Relaxed structures: BaCaBiBr

Films of BaCaBiBr with (10-11) faces were cut to different thicknesses. Each has the bulk's composition, and bare surfaces. Indices refer to the conventional cell of the ordered crystal (R-3m). The in-plane lattice was held at the bulk's, and all atoms relaxed.

BaCaBiBr (R-3m), relaxed in HSE06:
{"group": "R-3m", "cell": {"a": 5.305, "c": 39.296}, "sites": [["Ba", "6c", 0, 0, 0.1081], ["Bi", "6c", 0, 0, 0.3872], ["Br", "6c", 0, 0, 0.1956], ["Ca", "6c", 0, 0, 0.3036]]}

BaCaBiBr (R-3m), relaxed in r2SCAN+rVV10:
{"group": "R-3m", "cell": {"a": 5.276, "c": 38.9}, "sites": [["Ba", "6c", 0, 0, 0.1084], ["Bi", "6c", 0, 0, 0.3874], ["Br", "6c", 0, 0, 0.1954], ["Ca", "6c", 0, 0, 0.3035]]}

The (10-11) surface of BaCaBiBr (R-3m), 4.5 Å film, relaxed in HSE06:
8
Lattice="13.4483 0.0321 0 -1.0589 5.1987 0 0 0 16.5339" pbc="T T F"
Br 6.603 4.052 6.262
Ca -0.011 2.705 6.94
Bi 2.199 0.448 7.349
Ba 3.946 3.511 7.801
Ba 8.45 4.428 8.733
Bi 11.256 2.293 9.185
Ca 0.018 0.004 9.594
Br 5.793 3.887 10.272

The (10-11) surface of BaCaBiBr (R-3m), 4.5 Å film, relaxed in PBEsol:
8
Lattice="13.1562 0.0009 0 -1.0479 5.1444 0 0 0 16.5339" pbc="T T F"
Br 6.509 4.005 6.29
Ca -0.074 2.664 6.929
Bi 2.131 0.434 7.286
Ba 3.848 3.463 7.749
Ba 8.26 4.361 8.785
Bi 11.026 2.246 9.248
Ca 0.074 0.015 9.605
Br 5.6 3.82 10.244

The (10-11) surface of BaCaBiBr (R-3m), 4.5 Å film, relaxed in r2SCAN:
8
Lattice="13.4387 0.0308 0 -1.0587 5.1974 0 0 0 16.5339" pbc="T T F"
Br 6.62 4.055 6.257
Ca -0.019 2.703 6.934
Bi 2.183 0.445 7.341
Ba 3.942 3.509 7.778
Ba 8.444 4.427 8.756
Bi 11.262 2.294 9.193
Ca 0.026 0.005 9.6
Br 5.767 3.881 10.277

The (10-11) surface of BaCaBiBr (R-3m), 4.5 Å film, relaxed in r2SCAN+rVV10:
8
Lattice="13.3224 0.0215 0 -1.053 5.1698 0 0 0 16.5339" pbc="T T F"
Br 6.604 4.037 6.268
Ca -0.06 2.68 6.918
Bi 2.153 0.438 7.3
Ba 3.905 3.487 7.735
Ba 8.369 4.397 8.799
Bi 11.174 2.276 9.234
Ca 0.064 0.013 9.616
Br 5.67 3.847 10.266

The (10-11) surface of BaCaBiBr (R-3m), 9.0 Å film, relaxed in HSE06:
16
Lattice="13.4483 0.0321 0 -1.0589 5.1987 0 0 0 21.0495" pbc="T T F"
Br 5.372 3.801 6.59
Ba 8.363 4.411 6.983
Ca 0.529 2.815 7.416
Bi 10.913 2.223 7.861
Bi 2.267 0.462 8.538
Ca 11.518 5.053 9.335
Ba 4.142 3.551 9.541
Br 7.598 4.255 10.013
Br 5.863 1.194 11.036
Ba 9.319 1.898 11.509
Ca 1.943 0.396 11.714
Bi 11.195 4.987 12.511
Bi 2.548 3.226 13.189
Ca -0.515 2.602 13.634
Ba 5.099 1.039 14.066
Br 8.089 1.648 14.46

The (10-11) surface of BaCaBiBr (R-3m), 9.0 Å film, relaxed in PBEsol:
16
Lattice="13.1562 0.0009 0 -1.0479 5.1444 0 0 0 21.0495" pbc="T T F"
Br 5.173 3.733 6.644
Ba 8.143 4.338 6.974
Ca 0.55 2.791 7.437
Bi 10.66 2.171 7.866
Bi 2.254 0.459 8.581
Ca 11.248 4.97 9.33
Ba 4.07 3.508 9.595
Br 7.408 4.188 9.968
Br 5.749 1.171 11.081
Ba 9.086 1.851 11.454
Ca 1.908 0.389 11.72
Bi 10.903 4.9 12.468
Bi 2.497 3.187 13.183
Ca 12.607 2.568 13.612
Ba 5.013 1.021 14.076
Br 7.984 1.626 14.406

The (10-11) surface of BaCaBiBr (R-3m), 9.0 Å film, relaxed in r2SCAN:
16
Lattice="13.4387 0.0308 0 -1.0587 5.1974 0 0 0 21.0495" pbc="T T F"
Br 5.353 3.797 6.589
Ba 8.361 4.41 6.956
Ca 0.545 2.817 7.417
Bi 10.918 2.224 7.858
Bi 2.264 0.461 8.556
Ca 11.511 5.051 9.326
Ba 4.152 3.552 9.553
Br 7.579 4.25 9.99
Br 5.872 1.196 11.059
Ba 9.3 1.894 11.496
Ca 1.94 0.395 11.724
Bi 11.187 4.985 12.493
Bi 2.533 3.222 13.192
Ca 12.907 2.629 13.632
Ba 5.09 1.037 14.094
Br 8.099 1.65 14.461

The (10-11) surface of BaCaBiBr (R-3m), 9.0 Å film, relaxed in r2SCAN+rVV10:
16
Lattice="13.3224 0.0215 0 -1.053 5.1698 0 0 0 21.0495" pbc="T T F"
Br 5.261 3.764 6.606
Ba 8.267 4.376 6.942
Ca 0.556 2.805 7.408
Bi 10.815 2.203 7.858
Bi 2.262 0.461 8.572
Ca 11.407 5.016 9.323
Ba 4.117 3.531 9.581
Br 7.5 4.22 9.968
Br 5.831 1.188 11.081
Ba 9.214 1.877 11.469
Ca 1.925 0.392 11.727
Bi 11.069 4.947 12.477
Bi 2.516 3.205 13.191
Ca 12.775 2.602 13.642
Ba 5.064 1.032 14.107
Br 8.071 1.644 14.444

The (10-11) surface of BaCaBiBr (R-3m), 13.5 Å film, relaxed in HSE06:
24
Lattice="13.4483 0.0321 0 -1.0589 5.1987 0 0 0 25.5651" pbc="T T F"
Br 5.309 3.789 6.627
Ba 8.327 4.403 6.845
Ca 0.591 2.828 7.444
Bi 10.926 2.226 7.721
Bi 2.268 0.462 8.639
Ca 11.507 5.051 9.253
Ba 4.151 3.553 9.668
Br 7.525 4.24 9.842
Br 5.924 1.207 11.211
Ba 9.331 1.901 11.205
Ca 1.826 0.372 11.824
Bi 11.027 4.953 12.403
Bi 2.44 3.204 13.162
Ca 12.701 2.587 13.741
Ba 5.196 1.058 14.361
Br 8.603 1.752 14.354
Br 5.943 3.918 15.723
Ba 9.317 4.605 15.897
Ca 1.961 3.107 16.312
Bi 12.259 2.497 16.926
Bi 3.601 0.733 17.844
Ca 0.487 0.099 18.121
Ba 5.141 3.754 18.72
Br 8.159 4.369 18.938

The (10-11) surface of BaCaBiBr (R-3m), 13.5 Å film, relaxed in PBEsol:
24
Lattice="13.1562 0.0009 0 -1.0479 5.1444 0 0 0 25.5651" pbc="T T F"
Br 5.108 3.719 6.707
Ba 8.1 4.329 6.879
Ca 0.596 2.8 7.483
Bi 10.663 2.172 7.767
Bi 2.241 0.456 8.694
Ca 11.23 4.966 9.283
Ba 4.061 3.506 9.729
Br 7.346 4.175 9.848
Br 5.794 1.18 11.243
Ba 9.095 1.853 11.204
Ca 1.797 0.366 11.84
Bi 10.748 4.868 12.403
Bi 2.409 3.17 13.162
Ca 12.407 2.527 13.726
Br 8.411 1.713 14.323
Ba 5.109 1.041 14.361
Br 5.81 3.862 15.717
Ba 9.095 4.532 15.836
Ca 1.927 3.071 16.282
Bi 11.963 2.437 16.871
Bi 3.542 0.721 17.798
Ca 0.452 0.092 18.082
Ba 5.056 3.709 18.686
Br 8.048 4.318 18.858

The (10-11) surface of BaCaBiBr (R-3m), 13.5 Å film, relaxed in r2SCAN:
24
Lattice="13.4387 0.0308 0 -1.0587 5.1974 0 0 0 25.5651" pbc="T T F"
Br 5.288 3.784 6.628
Ba 8.322 4.402 6.827
Ca 0.601 2.829 7.442
Bi 10.928 2.226 7.727
Bi 2.262 0.461 8.65
Ca 11.501 5.049 9.25
Ba 4.15 3.552 9.676
Br 7.513 4.237 9.83
Br 5.931 1.208 11.219
Ba 9.318 1.898 11.197
Ca 1.827 0.372 11.829
Bi 11.026 4.952 12.396
Bi 2.431 3.202 13.169
Ca 12.689 2.585 13.737
Br 8.586 1.749 14.347
Ba 5.198 1.059 14.368
Br 5.945 3.917 15.735
Ba 9.308 4.602 15.889
Ca 1.957 3.105 16.315
Bi 12.254 2.496 16.915
Bi 3.589 0.731 17.838
Ca 0.477 0.097 18.123
Ba 5.135 3.753 18.739
Br 8.17 4.371 18.937

The (10-11) surface of BaCaBiBr (R-3m), 13.5 Å film, relaxed in r2SCAN+rVV10:
24
Lattice="13.3224 0.0215 0 -1.053 5.1698 0 0 0 25.5651" pbc="T T F"
Br 5.196 3.75 6.659
Ba 8.226 4.368 6.832
Ca 0.611 2.817 7.441
Bi 10.823 2.205 7.741
Bi 2.257 0.46 8.673
Ca 11.394 5.013 9.259
Ba 4.11 3.529 9.711
Br 7.439 4.207 9.831
Br 5.885 1.199 11.237
Ba 9.228 1.88 11.195
Ca 1.815 0.37 11.834
Bi 10.913 4.915 12.396
Bi 2.423 3.186 13.169
Ca 12.574 2.561 13.731
Br 8.503 1.732 14.328
Ba 5.161 1.051 14.37
Br 5.897 3.893 15.734
Ba 9.225 4.571 15.855
Ca 1.942 3.088 16.306
Bi 12.132 2.471 16.892
Bi 3.566 0.726 17.825
Ca 0.455 0.093 18.124
Ba 5.109 3.733 18.733
Br 8.14 4.35 18.906
